Relaxed structures: Al5N2P2As

In Al5N2P2As, every Al atom was replaced by B, Ga or In. Each began in the structure of Al5N2P2As, and the atoms and the lattice relaxed within its symmetry.

Al5N2P2As (R3m), relaxed in vdW-DF3-opt1 (Quantum ESPRESSO):
{"group": "R3m", "cell": {"a": 3.584, "c": 44.828}, "sites": [["Al", "3a", 0, 0, 0.0065], ["Al", "3a", 0, 0, 0.1877], ["Al", "3a", 0, 0, 0.4137], ["Al", "3a", 0, 0, 0.5946], ["Al", "3a", 0, 0, 0.8009], ["As", "3a", 0, 0, 0.6488], ["N", "3a", 0, 0, 0.456], ["N", "3a", 0, 0, 0.843], ["P", "3a", 0, 0, 0.0586], ["P", "3a", 0, 0, 0.2402]]}

Al5N2P2As (R3m), relaxed in r2SCAN+SOC (our DFT code):
{"group": "R3m", "cell": {"a": 3.586, "c": 44.642}, "sites": [["Al", "3a", 0, 0, 0.0061], ["Al", "3a", 0, 0, 0.1879], ["Al", "3a", 0, 0, 0.4135], ["Al", "3a", 0, 0, 0.5948], ["Al", "3a", 0, 0, 0.8009], ["As", "3a", 0, 0, 0.649], ["N", "3a", 0, 0, 0.4559], ["N", "3a", 0, 0, 0.8429], ["P", "3a", 0, 0, 0.0586], ["P", "3a", 0, 0, 0.2404]]}

Al5N2P2As (R3m), relaxed in LDA (CP2K):
{"group": "R3m", "cell": {"a": 3.545, "c": 44.385}, "sites": [["Al", "3a", 0, 0, 0.0065], ["Al", "3a", 0, 0, 0.1876], ["Al", "3a", 0, 0, 0.4138], ["Al", "3a", 0, 0, 0.5946], ["Al", "3a", 0, 0, 0.8009], ["As", "3a", 0, 0, 0.6489], ["N", "3a", 0, 0, 0.456], ["N", "3a", 0, 0, 0.8429], ["P", "3a", 0, 0, 0.0587], ["P", "3a", 0, 0, 0.2401]]}

B5N2P2As (R3m), unstable to distortion according to a learned potential, relaxed in r2SCAN (our DFT code):
{"group": "R3m", "cell": {"a": 3.032, "c": 36.797}, "sites": [["As", "3a", 0, 0, 0.6505], ["B", "3a", 0, 0, 0.0056], ["B", "3a", 0, 0, 0.1896], ["B", "3a", 0, 0, 0.4112], ["B", "3a", 0, 0, 0.5945], ["B", "3a", 0, 0, 0.8014], ["N", "3a", 0, 0, 0.4541], ["N", "3a", 0, 0, 0.8427], ["P", "3a", 0, 0, 0.0579], ["P", "3a", 0, 0, 0.2426]]}

B5N2P2As (R3m), unstable to distortion according to a learned potential, relaxed in PBEsol (our DFT code):
{"group": "R3m", "cell": {"a": 3.015, "c": 36.787}, "sites": [["As", "3a", 0, 0, 0.6503], ["B", "3a", 0, 0, 0.0058], ["B", "3a", 0, 0, 0.1893], ["B", "3a", 0, 0, 0.4116], ["B", "3a", 0, 0, 0.5945], ["B", "3a", 0, 0, 0.8012], ["N", "3a", 0, 0, 0.4543], ["N", "3a", 0, 0, 0.8427], ["P", "3a", 0, 0, 0.0579], ["P", "3a", 0, 0, 0.2424]]}

B5N2P2As (R3m), unstable to distortion according to a learned potential, relaxed in r2SCAN+SOC (our DFT code):
{"group": "R3m", "cell": {"a": 3.032, "c": 36.794}, "sites": [["As", "3a", 0, 0, 0.6505], ["B", "3a", 0, 0, 0.0056], ["B", "3a", 0, 0, 0.1896], ["B", "3a", 0, 0, 0.4112], ["B", "3a", 0, 0, 0.5945], ["B", "3a", 0, 0, 0.8014], ["N", "3a", 0, 0, 0.4541], ["N", "3a", 0, 0, 0.8427], ["P", "3a", 0, 0, 0.0579], ["P", "3a", 0, 0, 0.2426]]}

B5N2P2As (R3m), unstable to distortion according to a learned potential, relaxed in HSE06 (our DFT code):
{"group": "R3m", "cell": {"a": 3.017, "c": 36.717}, "sites": [["As", "3a", 0, 0, 0.3496], ["B", "3a", 0, 0, 0.1987], ["B", "3a", 0, 0, 0.4055], ["B", "3a", 0, 0, 0.5885], ["B", "3a", 0, 0, 0.8106], ["B", "3a", 0, 0, 0.9943], ["N", "3a", 0, 0, 0.1573], ["N", "3a", 0, 0, 0.5458], ["P", "3a", 0, 0, 0.7575], ["P", "3a", 0, 0, 0.942]]}

B5N2P2As (R3m), unstable to distortion according to a learned potential, relaxed in LDA (CP2K):
{"group": "R3m", "cell": {"a": 2.993, "c": 36.517}, "sites": [["As", "3a", 0, 0, 0.6504], ["B", "3a", 0, 0, 0.0057], ["B", "3a", 0, 0, 0.1895], ["B", "3a", 0, 0, 0.4113], ["B", "3a", 0, 0, 0.5945], ["B", "3a", 0, 0, 0.8012], ["N", "3a", 0, 0, 0.4542], ["N", "3a", 0, 0, 0.8428], ["P", "3a", 0, 0, 0.0578], ["P", "3a", 0, 0, 0.2425]]}

Ga5N2P2As (R3m), relaxed in r2SCAN (our DFT code) (doubtful: two programs disagree under PBEsol):
{"group": "R3m", "cell": {"a": 3.628, "c": 44.666}, "sites": [["As", "3a", 0, 0, 0.3507], ["Ga", "3a", 0, 0, 0.1994], ["Ga", "3a", 0, 0, 0.405], ["Ga", "3a", 0, 0, 0.5884], ["Ga", "3a", 0, 0, 0.8109], ["Ga", "3a", 0, 0, 0.9941], ["N", "3a", 0, 0, 0.1561], ["N", "3a", 0, 0, 0.5448], ["P", "3a", 0, 0, 0.7582], ["P", "3a", 0, 0, 0.9423]]}

Ga5N2P2As (R3m), relaxed in PBEsol (our DFT code) (doubtful: two programs disagree under PBEsol):
{"group": "R3m", "cell": {"a": 3.615, "c": 44.755}, "sites": [["As", "3a", 0, 0, 0.6491], ["Ga", "3a", 0, 0, 0.0062], ["Ga", "3a", 0, 0, 0.1888], ["Ga", "3a", 0, 0, 0.4119], ["Ga", "3a", 0, 0, 0.5948], ["Ga", "3a", 0, 0, 0.8006], ["N", "3a", 0, 0, 0.4554], ["N", "3a", 0, 0, 0.8439], ["P", "3a", 0, 0, 0.0577], ["P", "3a", 0, 0, 0.2416]]}

Ga5N2P2As (R3m), relaxed in r2SCAN+SOC (our DFT code):
{"group": "R3m", "cell": {"a": 3.628, "c": 44.663}, "sites": [["As", "3a", 0, 0, 0.6493], ["Ga", "3a", 0, 0, 0.0059], ["Ga", "3a", 0, 0, 0.1891], ["Ga", "3a", 0, 0, 0.4116], ["Ga", "3a", 0, 0, 0.595], ["Ga", "3a", 0, 0, 0.8006], ["N", "3a", 0, 0, 0.4552], ["N", "3a", 0, 0, 0.8439], ["P", "3a", 0, 0, 0.0577], ["P", "3a", 0, 0, 0.2418]]}

Ga5N2P2As (R3m), relaxed in HSE06 (our DFT code):
{"group": "R3m", "cell": {"a": 3.63, "c": 44.753}, "sites": [["As", "3a", 0, 0, 0.6493], ["Ga", "3a", 0, 0, 0.0058], ["Ga", "3a", 0, 0, 0.1891], ["Ga", "3a", 0, 0, 0.4117], ["Ga", "3a", 0, 0, 0.595], ["Ga", "3a", 0, 0, 0.8006], ["N", "3a", 0, 0, 0.4553], ["N", "3a", 0, 0, 0.8438], ["P", "3a", 0, 0, 0.0577], ["P", "3a", 0, 0, 0.2417]]}

Ga5N2P2As (R3m), relaxed in LDA (CP2K):
{"group": "R3m", "cell": {"a": 3.595, "c": 44.47}, "sites": [["As", "3a", 0, 0, 0.6491], ["Ga", "3a", 0, 0, 0.0061], ["Ga", "3a", 0, 0, 0.1889], ["Ga", "3a", 0, 0, 0.4118], ["Ga", "3a", 0, 0, 0.5948], ["Ga", "3a", 0, 0, 0.8006], ["N", "3a", 0, 0, 0.4554], ["N", "3a", 0, 0, 0.844], ["P", "3a", 0, 0, 0.0577], ["P", "3a", 0, 0, 0.2416]]}

In5N2P2As (R3m), relaxed in r2SCAN (our DFT code):
{"group": "R3m", "cell": {"a": 3.937, "c": 48.898}, "sites": [["As", "3a", 0, 0, 0.3512], ["In", "3a", 0, 0, 0.1996], ["In", "3a", 0, 0, 0.4048], ["In", "3a", 0, 0, 0.5885], ["In", "3a", 0, 0, 0.8109], ["In", "3a", 0, 0, 0.9941], ["N", "3a", 0, 0, 0.1555], ["N", "3a", 0, 0, 0.5443], ["P", "3a", 0, 0, 0.7584], ["P", "3a", 0, 0, 0.9428]]}

In5N2P2As (R3m), relaxed in PBEsol (our DFT code):
{"group": "R3m", "cell": {"a": 3.913, "c": 48.866}, "sites": [["As", "3a", 0, 0, 0.6486], ["In", "3a", 0, 0, 0.0062], ["In", "3a", 0, 0, 0.189], ["In", "3a", 0, 0, 0.4118], ["In", "3a", 0, 0, 0.5951], ["In", "3a", 0, 0, 0.8004], ["N", "3a", 0, 0, 0.4558], ["N", "3a", 0, 0, 0.8445], ["P", "3a", 0, 0, 0.0572], ["P", "3a", 0, 0, 0.2414]]}

In5N2P2As (R3m), relaxed in vdW-DF3-opt1 (Quantum ESPRESSO):
{"group": "R3m", "cell": {"a": 3.925, "c": 49.03}, "sites": [["As", "3a", 0, 0, 0.3514], ["In", "3a", 0, 0, 0.1996], ["In", "3a", 0, 0, 0.405], ["In", "3a", 0, 0, 0.5882], ["In", "3a", 0, 0, 0.8111], ["In", "3a", 0, 0, 0.9937], ["N", "3a", 0, 0, 0.1555], ["N", "3a", 0, 0, 0.5441], ["P", "3a", 0, 0, 0.7586], ["P", "3a", 0, 0, 0.9427]]}

In5N2P2As (R3m), relaxed in r2SCAN+SOC (our DFT code):
{"group": "R3m", "cell": {"a": 3.935, "c": 48.883}, "sites": [["As", "3a", 0, 0, 0.3512], ["In", "3a", 0, 0, 0.1996], ["In", "3a", 0, 0, 0.4048], ["In", "3a", 0, 0, 0.5885], ["In", "3a", 0, 0, 0.8109], ["In", "3a", 0, 0, 0.9941], ["N", "3a", 0, 0, 0.1555], ["N", "3a", 0, 0, 0.5443], ["P", "3a", 0, 0, 0.7584], ["P", "3a", 0, 0, 0.9428]]}

In5N2P2As (R3m), relaxed in HSE06 (our DFT code):
{"group": "R3m", "cell": {"a": 3.93, "c": 48.823}, "sites": [["As", "3a", 0, 0, 0.3511], ["In", "3a", 0, 0, 0.1996], ["In", "3a", 0, 0, 0.4048], ["In", "3a", 0, 0, 0.5886], ["In", "3a", 0, 0, 0.8107], ["In", "3a", 0, 0, 0.9942], ["N", "3a", 0, 0, 0.1555], ["N", "3a", 0, 0, 0.5444], ["P", "3a", 0, 0, 0.7584], ["P", "3a", 0, 0, 0.9428]]}

In5N2P2As (R3m), relaxed in LDA (CP2K):
{"group": "R3m", "cell": {"a": 3.889, "c": 48.571}, "sites": [["As", "3a", 0, 0, 0.3514], ["In", "3a", 0, 0, 0.1996], ["In", "3a", 0, 0, 0.4049], ["In", "3a", 0, 0, 0.5884], ["In", "3a", 0, 0, 0.811], ["In", "3a", 0, 0, 0.9939], ["N", "3a", 0, 0, 0.1554], ["N", "3a", 0, 0, 0.5442], ["P", "3a", 0, 0, 0.7586], ["P", "3a", 0, 0, 0.9428]]}

Ga5N2P2As (R3m), held on the lattice of Al5N2P2As, relaxed in r2SCAN (our DFT code):
{"group": "R3m", "cell": {"a": 3.586, "c": 44.638}, "sites": [["As", "3a", 0, 0, 0.6491], ["Ga", "3a", 0, 0, 0.006], ["Ga", "3a", 0, 0, 0.189], ["Ga", "3a", 0, 0, 0.4118], ["Ga", "3a", 0, 0, 0.5951], ["Ga", "3a", 0, 0, 0.8006], ["N", "3a", 0, 0, 0.4553], ["N", "3a", 0, 0, 0.8439], ["P", "3a", 0, 0, 0.0576], ["P", "3a", 0, 0, 0.2416]]}

Ga5N2P2As (R3m), held on the lattice of Al5N2P2As, relaxed in PBEsol (our DFT code):
{"group": "R3m", "cell": {"a": 3.569, "c": 44.827}, "sites": [["As", "3a", 0, 0, 0.6488], ["Ga", "3a", 0, 0, 0.0064], ["Ga", "3a", 0, 0, 0.1888], ["Ga", "3a", 0, 0, 0.4122], ["Ga", "3a", 0, 0, 0.595], ["Ga", "3a", 0, 0, 0.8006], ["N", "3a", 0, 0, 0.4554], ["N", "3a", 0, 0, 0.8439], ["P", "3a", 0, 0, 0.0576], ["P", "3a", 0, 0, 0.2413]]}

Ga5N2P2As (R3m), held on the lattice of Al5N2P2As, relaxed in r2SCAN+SOC (our DFT code):
{"group": "R3m", "cell": {"a": 3.586, "c": 44.645}, "sites": [["As", "3a", 0, 0, 0.6491], ["Ga", "3a", 0, 0, 0.006], ["Ga", "3a", 0, 0, 0.189], ["Ga", "3a", 0, 0, 0.4118], ["Ga", "3a", 0, 0, 0.5951], ["Ga", "3a", 0, 0, 0.8006], ["N", "3a", 0, 0, 0.4553], ["N", "3a", 0, 0, 0.8439], ["P", "3a", 0, 0, 0.0576], ["P", "3a", 0, 0, 0.2416]]}

Ga5N2P2As (R3m), held on the lattice of Al5N2P2As, relaxed in HSE06 (our DFT code):
{"group": "R3m", "cell": {"a": 3.579, "c": 44.65}, "sites": [["As", "3a", 0, 0, 0.351], ["Ga", "3a", 0, 0, 0.1994], ["Ga", "3a", 0, 0, 0.4049], ["Ga", "3a", 0, 0, 0.5881], ["Ga", "3a", 0, 0, 0.811], ["Ga", "3a", 0, 0, 0.994], ["N", "3a", 0, 0, 0.1562], ["N", "3a", 0, 0, 0.5446], ["P", "3a", 0, 0, 0.7586], ["P", "3a", 0, 0, 0.9424]]}

Ga5N2P2As (R3m), held on the lattice of Al5N2P2As, relaxed in LDA (CP2K):
{"group": "R3m", "cell": {"a": 3.545, "c": 44.39}, "sites": [["As", "3a", 0, 0, 0.3512], ["Ga", "3a", 0, 0, 0.1994], ["Ga", "3a", 0, 0, 0.4051], ["Ga", "3a", 0, 0, 0.588], ["Ga", "3a", 0, 0, 0.8111], ["Ga", "3a", 0, 0, 0.9937], ["N", "3a", 0, 0, 0.156], ["N", "3a", 0, 0, 0.5445], ["P", "3a", 0, 0, 0.7586], ["P", "3a", 0, 0, 0.9424]]}
